Hexagonal Mg4IrRhSn2 from first principles

The starting structure is a calculated one from the Open Quantum Materials Database.

How was it computed?
We optimised the atoms and lattice with plane-wave r2SCAN in our DFT code, keeping the symmetry. We then ran the hybrid HSE06 (our DFT code) on the result. For comparison we relaxed it with PBEsol (our DFT code) and the machine-learned potential PET-OMAD-S.

Computing times, on virtual CPUs of a shared AMD EPYC server
Method | k-points | One run
r2SCAN (our DFT code) | 10×10×5 | 82 s on 1 CPU
r2SCAN (GPAW) | 10×10×5 | not given
PBEsol (our DFT code) | 10×10×5 | 41 s on 1 CPU
MS-PBEl (VASP) | 10×10×5 | not given
LAK (VASP) | 10×10×5 | not given
HSE06 (our DFT code) | 8×8×4 | 50 s on 6 CPUs
HISS (our DFT code) | 8×8×4 | 52 s on 6 CPUs
PET-OMAD-S | n/a | under 1 s on 1 CPU
One run is the wall time to compute the 8-atom cell from scratch, at fixed geometry with those k-points, plus any analysis of its bands, orbitals and charges, which differs between methods.

HSE06 tends to make a metal's bands too wide and its moments too large, so a GGA is often nearer to measurement. The density of states is a broadened average over interpolated bands, and can be 20% or more from the value at the Fermi level itself.

What does the calculation predict?
Property | r2SCAN | HSE06 | PBEsol | PET-OMAD-S
Formation energy (eV/atom) | −0.462 | n/a | −0.436 | −0.449
Volume per atom (Å³) | 19.19 | n/a | 18.98 | 18.84
Bulk modulus (GPa) | n/a | n/a | 96 | 93
Density of states at E_F (states/eV per atom) | 0.38 | 0.31 | 0.40 | n/a
Shear modulus (GPa) | n/a | n/a | 43 | 39
Debye temperature from elasticity (K) | n/a | n/a | 312 | 297

It has no band gap in r2SCAN. It has none in HSE06 or HISS either.

What is known of its stability?
At 0 K, PBEsol finds an imaginary vibration in a supercell of 144 atoms, which may only come from too few k-points.

Where are the atoms?
{"space_group": "P-6m2 (No. 187)", "abc_angstrom": [4.53, 4.53, 8.637], "angles": [90, 90, 120], "sites": [["Mg", "2i", 0.6667, 0.3333, 0.3273], ["Mg", "2g", 0, 0, 0.1749], ["Rh", "1e", 0.6667, 0.3333, 0], ["Sn", "1c", 0.3333, 0.6667, 0], ["Sn", "1d", 0.3333, 0.6667, 0.5], ["Ir", "1b", 0, 0, 0.5]]}